Relaxed structures: MgSe

In MgSe, a fraction x of the Mg atoms was replaced by Be. Every composition used one cell of 8 atoms with 4 of these sites, and the atoms and the lattice relaxed.

Mg3BeSe4 (P-43m), relaxed in LDA (VASP):
{"group": "P-43m", "cell": {"a": 5.683}, "sites": [["Be", "1a", 0, 0, 0], ["Mg", "3c", 0, 0.5, 0.5], ["Se", "4e", 0.2288, 0.2288, 0.2288]]}

MgBeSe2 (P-4m2), relaxed in LDA (VASP):
{"group": "P-4m2", "cell": {"a": 3.812, "c": 5.688}, "sites": [["Be", "1a", 0, 0, 0], ["Mg", "1c", 0.5, 0.5, 0.5], ["Se", "2g", 0, 0.5, 0.2115]]}

MgBeSe2 (P-4m2), relaxed in LAK (VASP):
{"group": "P-4m2", "cell": {"a": 3.9, "c": 5.748}, "sites": [["Be", "1a", 0, 0, 0], ["Mg", "1c", 0.5, 0.5, 0.5], ["Se", "2g", 0, 0.5, 0.2154]]}

MgBe3Se4 (P-43m), relaxed in LDA (VASP):
{"group": "P-43m", "cell": {"a": 5.302}, "sites": [["Be", "3d", 0, 0, 0.5], ["Mg", "1b", 0.5, 0.5, 0.5], ["Se", "4e", 0.2323, 0.2323, 0.7677]]}
